Relaxed structures: CaCd2

Films of CaCd2 with (10-10) faces were cut to different thicknesses. Each has the bulk's composition, and bare surfaces. The in-plane lattice was held at the bulk's, and all atoms relaxed.

CaCd2 (P63/mmc), relaxed in r2SCAN+SOC:
{"group": "P6_3/mmc", "cell": {"a": 6.041, "c": 9.448}, "sites": [["Ca", "4f", "1/3", "2/3", 0.0604], ["Cd", "2a", 0, 0, 0], ["Cd", "6h", 0.1707, 0.3414, 0.75]]}

The (10-10) surface of CaCd2 (P63/mmc), 5.1 Å film, relaxed in r2SCAN:
12
Lattice="6.047 0 0 0 9.4467 0 0 0 16.4891" pbc="T T F"
Cd 3.024 2.362 6.26
Ca 0 0.43 6.482
Ca 0 4.293 6.482
Cd 1.431 7.085 7.601
Cd 4.616 7.085 7.601
Cd 3.024 0 8.245
Cd 3.024 4.723 8.245
Cd 1.431 2.362 8.888
Cd 4.616 2.362 8.888
Ca 0 5.153 10.007
Ca 0 9.017 10.007
Cd 3.024 7.085 10.229

The (10-10) surface of CaCd2 (P63/mmc), 5.1 Å film, relaxed in PBEsol:
12
Lattice="5.9811 0 0 0 9.3381 0 0 0 16.4891" pbc="T T F"
Cd 2.991 2.335 6.284
Ca 0 0.436 6.515
Ca 0 4.233 6.515
Cd 1.418 7.004 7.588
Cd 4.563 7.004 7.588
Cd 2.991 0 8.245
Cd 2.991 4.669 8.245
Cd 1.418 2.335 8.901
Cd 4.563 2.335 8.901
Ca 0 5.106 9.974
Ca 0 8.902 9.974
Cd 2.991 7.004 10.206

The (10-10) surface of CaCd2 (P63/mmc), 5.1 Å film, relaxed in r2SCAN+SOC:
12
Lattice="6.0412 0 0 0 9.4479 0 0 0 16.4891" pbc="T T F"
Cd 3.021 2.362 6.262
Ca 0 0.432 6.482
Ca 0 4.292 6.482
Cd 1.43 7.086 7.601
Cd 4.611 7.086 7.601
Cd 3.021 0 8.245
Cd 3.021 4.724 8.245
Cd 1.43 2.362 8.888
Cd 4.611 2.362 8.888
Ca 0 5.156 10.007
Ca 0 9.016 10.007
Cd 3.021 7.086 10.227

The (10-10) surface of CaCd2 (P63/mmc), 10.3 Å film, relaxed in r2SCAN:
24
Lattice="6.047 0 0 0 9.4467 0 0 0 21.6272" pbc="T T F"
Cd 3.024 2.362 6.27
Ca 0 0.514 6.449
Ca 0 4.209 6.449
Cd 1.474 7.085 7.396
Cd 4.573 7.085 7.396
Cd 3.024 4.741 8.183
Cd 3.024 9.429 8.183
Cd 1.481 2.362 9.02
Cd 4.566 2.362 9.02
Ca 0 5.277 9.956
Ca 0 8.893 9.956
Cd 3.024 7.085 10.09
Cd 0 2.362 11.537
Ca 3.024 0.553 11.672
Ca 3.024 4.17 11.672
Cd 1.542 7.085 12.608
Cd 4.505 7.085 12.608
Cd 0 0.018 13.444
Cd 0 4.706 13.444
Cd 1.549 2.362 14.231
Cd 4.498 2.362 14.231
Ca 3.024 5.237 15.179
Ca 3.024 8.933 15.179
Cd 0 7.085 15.357

The (10-10) surface of CaCd2 (P63/mmc), 10.3 Å film, relaxed in PBEsol:
24
Lattice="5.9811 0 0 0 9.3381 0 0 0 21.6272" pbc="T T F"
Cd 2.991 2.335 6.327
Ca 0 0.51 6.516
Ca 0 4.159 6.516
Cd 1.456 7.004 7.428
Cd 4.526 7.004 7.428
Cd 2.991 4.683 8.213
Cd 2.991 9.325 8.213
Cd 1.463 2.335 9.043
Cd 4.518 2.335 9.043
Ca 0 5.218 9.971
Ca 0 8.789 9.971
Cd 2.991 7.004 10.085
Cd 0 2.335 11.542
Ca 2.991 0.549 11.656
Ca 2.991 4.12 11.656
Cd 1.528 7.004 12.584
Cd 4.453 7.004 12.584
Cd 0 0.014 13.414
Cd 0 4.656 13.414
Cd 1.535 2.335 14.199
Cd 4.446 2.335 14.199
Ca 2.991 5.179 15.111
Ca 2.991 8.828 15.111
Cd 0 7.004 15.3

The (10-10) surface of CaCd2 (P63/mmc), 10.3 Å film, relaxed in r2SCAN+SOC:
24
Lattice="6.0412 0 0 0 9.4479 0 0 0 21.6272" pbc="T T F"
Cd 3.021 2.362 6.281
Ca 0 0.512 6.453
Ca 0 4.212 6.453
Cd 1.472 7.086 7.402
Cd 4.569 7.086 7.402
Cd 3.021 4.743 8.188
Cd 3.021 9.429 8.188
Cd 1.48 2.362 9.02
Cd 4.561 2.362 9.02
Ca 0 5.278 9.958
Ca 0 8.894 9.958
Cd 3.021 7.086 10.09
Cd 0 2.362 11.538
Ca 3.021 0.554 11.669
Ca 3.021 4.17 11.669
Cd 1.541 7.086 12.607
Cd 4.501 7.086 12.607
Cd 0 0.019 13.439
Cd 0 4.705 13.439
Cd 1.548 2.362 14.225
Cd 4.493 2.362 14.225
Ca 3.021 5.236 15.174
Ca 3.021 8.936 15.174
Cd 0 7.086 15.346

The (10-10) surface of CaCd2 (P63/mmc), 15.4 Å film, relaxed in r2SCAN:
36
Lattice="6.047 0 0 0 9.4467 0 0 0 26.7653" pbc="T T F"
Cd 3.024 2.362 6.257
Ca 0 0.518 6.413
Ca 0 4.206 6.413
Cd 1.46 7.085 7.35
Cd 4.587 7.085 7.35
Cd 3.024 4.74 8.168
Cd 3.024 9.43 8.168
Cd 1.471 2.362 8.995
Cd 4.576 2.362 8.995
Ca 0 5.266 9.907
Ca 0 8.904 9.907
Cd 3.024 7.085 10.007
Ca 3.024 0.575 11.627
Cd 0 2.362 11.571
Ca 3.024 4.148 11.627
Cd 1.537 7.085 12.51
Cd 4.51 7.085 12.51
Cd 0 0 13.383
Cd 0 4.723 13.383
Cd 1.537 2.362 14.256
Cd 4.51 2.362 14.256
Ca 3.024 5.299 15.138
Ca 3.024 8.871 15.138
Cd 0 7.085 15.194
Cd 3.024 2.362 16.758
Ca 0 0.543 16.858
Ca 0 4.18 16.858
Cd 1.471 7.085 17.771
Cd 4.576 7.085 17.771
Cd 3.024 0.017 18.597
Cd 3.024 4.707 18.597
Cd 1.46 2.362 19.416
Cd 4.587 2.362 19.416
Ca 0 5.241 20.352
Ca 0 8.929 20.352
Cd 3.024 7.085 20.508

The (10-10) surface of CaCd2 (P63/mmc), 15.4 Å film, relaxed in PBEsol:
36
Lattice="5.9811 0 0 0 9.3381 0 0 0 26.7653" pbc="T T F"
Cd 2.991 2.335 6.337
Ca 0 0.514 6.497
Ca 0 4.155 6.497
Cd 1.444 7.004 7.409
Cd 4.537 7.004 7.409
Cd 2.991 4.681 8.22
Cd 2.991 9.326 8.22
Cd 1.454 2.335 9.046
Cd 4.527 2.335 9.046
Ca 0 5.208 9.943
Ca 0 8.799 9.943
Cd 2.991 7.004 10.038
Ca 2.991 0.566 11.643
Cd 0 2.335 11.594
Ca 2.991 4.103 11.643
Cd 1.521 7.004 12.52
Cd 4.46 7.004 12.52
Cd 0 0 13.383
Cd 0 4.669 13.383
Cd 1.521 2.335 14.245
Cd 4.46 2.335 14.245
Ca 2.991 5.235 15.123
Ca 2.991 8.772 15.123
Cd 0 7.004 15.172
Cd 2.991 2.335 16.727
Ca 0 0.539 16.822
Ca 0 4.13 16.822
Cd 1.454 7.004 17.719
Cd 4.527 7.004 17.719
Cd 2.991 0.012 18.546
Cd 2.991 4.657 18.546
Cd 1.444 2.335 19.356
Cd 4.537 2.335 19.356
Ca 0 5.183 20.268
Ca 0 8.825 20.268
Cd 2.991 7.004 20.428

The (10-10) surface of CaCd2 (P63/mmc), 15.4 Å film, relaxed in r2SCAN+SOC:
36
Lattice="6.0412 0 0 0 9.4479 0 0 0 26.7653" pbc="T T F"
Cd 3.021 2.362 6.265
Ca 0 0.517 6.418
Ca 0 4.207 6.418
Cd 1.459 7.086 7.357
Cd 4.582 7.086 7.357
Cd 3.021 4.74 8.17
Cd 3.021 9.431 8.17
Cd 1.47 2.362 8.998
Cd 4.571 2.362 8.998
Ca 0 5.267 9.911
Ca 0 8.905 9.911
Cd 3.021 7.086 10.009
Ca 3.021 0.576 11.629
Cd 0 2.362 11.573
Ca 3.021 4.148 11.629
Cd 1.536 7.086 12.511
Cd 4.505 7.086 12.511
Cd 0 0 13.383
Cd 0 4.724 13.383
Cd 1.536 2.362 14.254
Cd 4.505 2.362 14.254
Ca 3.021 5.3 15.136
Ca 3.021 8.872 15.136
Cd 0 7.086 15.193
Cd 3.021 2.362 16.756
Ca 0 0.543 16.855
Ca 0 4.181 16.855
Cd 1.47 7.086 17.767
Cd 4.571 7.086 17.767
Cd 3.021 0.016 18.596
Cd 3.021 4.708 18.596
Cd 1.459 2.362 19.408
Cd 4.582 2.362 19.408
Ca 0 5.241 20.348
Ca 0 8.931 20.348
Cd 3.021 7.086 20.5
